Ag4LaY (F-43m)

Ag4LaY was modelled from Mg4LaY (F-43m) by replacing Mg by Ag.

How was it computed?
r2SCAN: meta-GGA DFT (our DFT code), gave the structure
HSE06: hybrid DFT (our DFT code), relaxed for itself
PBEsol: plane-wave DFT (our DFT code), relaxed for itself
PET-OMAD-S: machine-learned potential, relaxed for itself

Computing times, on virtual CPUs of a shared AMD EPYC server
Method | k-points | One run
r2SCAN (our DFT code) | 8×8×8 | 52 s on 1 CPU
PBEsol (our DFT code) | 8×8×8 | 30 s on 1 CPU
rSCAN (GPAW) | 8×8×8 | not given
mBEEF (VASP) | 8×8×8 | not given
HSE06 (our DFT code) | 7×7×7 | 45 s on 6 CPUs
HSEsol (our DFT code) | 7×7×7 | 44 s on 6 CPUs
PET-OMAD-S | n/a | under 1 s on 1 CPU
One run is the wall time to compute the 6-atom cell from scratch, at fixed geometry with those k-points, plus any analysis of its bands, orbitals and charges, which differs between methods.

HSE06 tends to make a metal's bands too wide and its moments too large, so a GGA is often nearer to measurement. The density of states is a broadened average over interpolated bands, and can be 20% or more from the value at the Fermi level itself.

Where are the atoms?
{"space_group": "F-43m (No. 216)", "abc_angstrom": [8.124, 8.124, 8.124], "angles": [90, 90, 90], "sites": [["Ag", "16e", 0.1244, 0.1244, 0.6244], ["Y", "4c", 0.25, 0.25, 0.25], ["La", "4a", 0, 0, 0]]}

What is known of its stability?
At 0 K, r2SCAN finds no imaginary vibration at the zone centre.

What does the calculation predict?
Formation energy (eV/atom): r2SCAN gives −0.164, HSE06 gives −0.168, PBEsol gives −0.185, PET-OMAD-S gives −0.208
Volume per atom (Å³): r2SCAN gives 22.34, HSE06 gives 22.88, PBEsol gives 21.40, PET-OMAD-S gives 21.49
Bulk modulus (GPa): HSE06 gives 65, PBEsol gives 81, PET-OMAD-S gives 72
Density of states at E_F (states/eV per atom): r2SCAN gives 0.96, HSE06 gives 0.78, PBEsol gives 1.04
Shear modulus (GPa): PBEsol gives 23, PET-OMAD-S gives 17
Debye temperature from elasticity (K): PBEsol gives 200, PET-OMAD-S gives 171
Highest phonon at Γ (cm⁻¹): r2SCAN gives 182, HSE06 gives 175, PBEsol gives 199, PET-OMAD-S gives 189

It has no band gap in r2SCAN, and the states at the Fermi level are mainly La d and Y d. It has none in HSE06 or HSEsol either.